Relaxed structures: ZnTiO2Cl2

In a sheet of ZnTiO2Cl2, a fraction x of the Zn atoms was replaced by Hg. Every composition used one cell of 12 atoms with 2 of these sites, and the atoms and the in-plane lattice relaxed.

A sheet of ZnHgTi2O4Cl4, unstable to distortion according to a learned potential, relaxed in PBE (VASP):
12
Lattice="3.7386 3.4307 0 -3.7386 3.4307 0 0 0 18.596" pbc="T T F"
Cl 0 1.904 6.354
Cl 0 4.958 6.354
Hg 0 0 7.896
Zn 0 3.431 8.121
O -1.705 3.431 9.182
O 1.705 3.431 9.182
O 0 1.586 10.07
O 0 5.275 10.07
Ti -1.869 1.715 10.283
Ti 1.869 1.715 10.283
Cl -1.826 3.431 12.079
Cl 1.826 3.431 12.079

A sheet of HgTiO2Cl2, relaxed in PBE (VASP):
12
Lattice="3.7533 3.4202 0 -3.7533 3.4202 0 0 0 18.7722" pbc="T T F"
Cl 0 1.71 6.123
Cl 0 5.13 6.123
Hg 0 0 7.987
Hg 0 3.42 7.987
O -1.877 3.42 9.356
O 1.877 3.42 9.356
O 0 1.71 10.296
O 0 5.13 10.296
Ti -1.877 1.71 10.48
Ti 1.877 1.71 10.48
Cl -1.877 3.42 12.27
Cl 1.877 3.42 12.27
